Relaxed structures: TiSnS4

In TiSnS4, every Ti atom was replaced by V, Zr or Hf. Each began in the structure of TiSnS4, and the atoms and the lattice relaxed within its symmetry.

ZrSnS4 (C2/m), relaxed in PBE+D3(BJ) (VASP):
{"group": "C2/m", "cell": {"a": 13.057, "b": 3.641, "c": 6.398, "beta": 117.95}, "sites": [["S", "4i", 0.1273, 0.5, 0.9617], ["S", "4i", 0.1278, 0, 0.4599], ["Sn", "2d", 0, 0.5, 0.5], ["Zr", "2a", 0, 0, 0]]}

ZrSnS4 (C2/m), held on the lattice of TiSnS4, relaxed in PBE+D3(BJ) (VASP):
{"group": "C2/m", "cell": {"a": 12.68, "b": 3.523, "c": 6.246, "beta": 118.4}, "sites": [["S", "4i", 0.1347, 0.5, 0.9694], ["S", "4i", 0.135, 0, 0.4669], ["Sn", "2d", 0, 0.5, 0.5], ["Zr", "2a", 0, 0, 0]]}
